Relaxed structures: PbTe

In PbTe, one Pb atom in 16 was replaced by Mn, Mo or Sn. All runs used one cell of 32 atoms, in which the atoms and the lattice relaxed.

Mn substituting for Pb in PbTe (Fm-3m), 1 in 16, spin-polarized, relaxed in r2SCAN:
{"group": "Im-3m", "cell": {"a": 12.997}, "sites": [["Mn", "2a", 0, 0, 0], ["Pb", "6b", 0, 0, 0.5], ["Pb", "24h", 0, 0.2489, 0.2489], ["Te", "8c", 0.25, 0.25, 0.25], ["Te", "12d", 0, 0.25, 0.5], ["Te", "12e", 0, 0, 0.2354]]}

Mn substituting for Pb in PbTe (Fm-3m), 1 in 16, spin-polarized, relaxed in PBEsol:
{"group": "Im-3m", "cell": {"a": 12.809}, "sites": [["Mn", "2a", 0, 0, 0], ["Pb", "6b", 0, 0, 0.5], ["Pb", "24h", 0, 0.249, 0.249], ["Te", "8c", 0.25, 0.25, 0.25], ["Te", "12d", 0, 0.25, 0.5], ["Te", "12e", 0, 0, 0.2321]]}

Mo substituting for Pb in PbTe (Fm-3m), 1 in 16, spin-polarized, relaxed in r2SCAN:
{"group": "R3m", "cell": {"a": 18.368, "c": 11.255}, "sites": [["Mo", "3a", 0, 0, 0.0013], ["Pb", "9b", 0.0831, 0.1663, 0.6702], ["Pb", "9b", 0.166, 0.083, 0.3348], ["Pb", "9b", 0.1674, 0.3349, 0.338], ["Pb", "18c", 0.0003, 0.2493, 0.0034], ["Te", "3a", 0, 0, 0.501], ["Te", "9b", 0, 0.5, 0.501], ["Te", "9b", 0.0765, 0.153, 0.1539], ["Te", "9b", 0.1544, 0.0772, 0.8464], ["Te", "18c", 0.0001, 0.2501, 0.5008]]}

Mo substituting for Pb in PbTe (Fm-3m), 1 in 16, spin-polarized, relaxed in PBEsol:
{"group": "R3m", "cell": {"a": 18.033, "c": 11.214}, "sites": [["Mo", "3a", 0, 0, 0.0009], ["Pb", "9b", 0.0835, 0.1671, 0.6676], ["Pb", "9b", 0.1647, 0.0823, 0.3313], ["Pb", "9b", 0.1736, 0.3473, 0.3529], ["Pb", "18c", 0.0008, 0.2503, 0.0032], ["Te", "3a", 0, 0, 0.5004], ["Te", "9b", 0.0733, 0.1466, 0.1442], ["Te", "9b", 0.1506, 0.0753, 0.8493], ["Te", "9b", 0.1667, 0.3333, 0.8337], ["Te", "18c", 0.084, 0.4166, 0.1671]]}
